Orthorhombic Sr3Pd2As3 from first principles

The starting structure is a calculated one from the Alexandria database (agm003331516).

How was it computed?
Our DFT code relaxed the cell in r2SCAN, with our DFT code's soft PAW datasets, plane waves to 500 eV, Gaussian smearing of 0.1 eV. That geometry also served for the hybrid HSE06 (our DFT code). A copy was also relaxed with PBEsol (our DFT code) and the machine-learned potential PET-MAD-S 1.6.

Computing times, on virtual CPUs of a shared AMD EPYC server
Method | k-points | One run
r2SCAN (our DFT code) | 7×7×2 | 82 s on 2 CPUs
r2SCAN (VASP) | 7×7×2 | not given
PBEsol (our DFT code) | 7×7×2 | 83 s on 2 CPUs
MS1 (VASP) | 7×7×2 | not given
r2SCAN+rVV10 (VASP) | 7×7×2 | not given
HSE06 (our DFT code) | 7×7×2 | 59 s on 12 CPUs
PET-MAD-S 1.6 | n/a | under 1 s on 1 CPU
One run is the wall time to compute the 16-atom cell from scratch, at fixed geometry with those k-points, plus any analysis of its bands, orbitals and charges, which differs between methods.

HSE06 tends to make a metal's bands too wide and its moments too large, so a GGA is often nearer to measurement. The density of states is a broadened average over interpolated bands, and can be 20% or more from the value at the Fermi level itself.

Where are the atoms?
Orthorhombic, Cmcm (No. 63), with a = 4.354 Å, b = 11.314 Å, c = 16.022 Å
As 4c (0, 0.2218, 1/4), 8f (0, 0.0796, 0.5542)
Sr 4c (0, 0.0670, 3/4), 8f (0, 0.6437, 0.0924)
Pd 8f (0, 0.3557, 0.1209)

What does the calculation predict?
Property | Method and value
Formation energy (eV/atom) | r2SCAN gives −1.118, PBEsol gives −0.986, PET-MAD-S 1.6 gives −1.115
Volume per atom (Å³) | r2SCAN gives 24.66, PBEsol gives 23.93, PET-MAD-S 1.6 gives 24.61
Bulk modulus (GPa) | PBEsol gives 57, PET-MAD-S 1.6 gives 52
Density of states within 0.4 eV of E_F (states/eV per atom) | r2SCAN gives 0.35, HSE06 gives 0.28, PBEsol gives 0.36
Shear modulus (GPa) | PBEsol gives 32, PET-MAD-S 1.6 gives 31
Debye temperature from elasticity (K) | PBEsol gives 264, PET-MAD-S 1.6 gives 262
Highest phonon at Γ (cm⁻¹) | PBEsol gives 239, PET-MAD-S 1.6 gives 223

It has no band gap in r2SCAN, and the states at the Fermi level are mainly As p and Pd d. It has none in HSE06 either.

What is known of its stability?
At 0 K, PBEsol finds no imaginary vibration at the zone centre.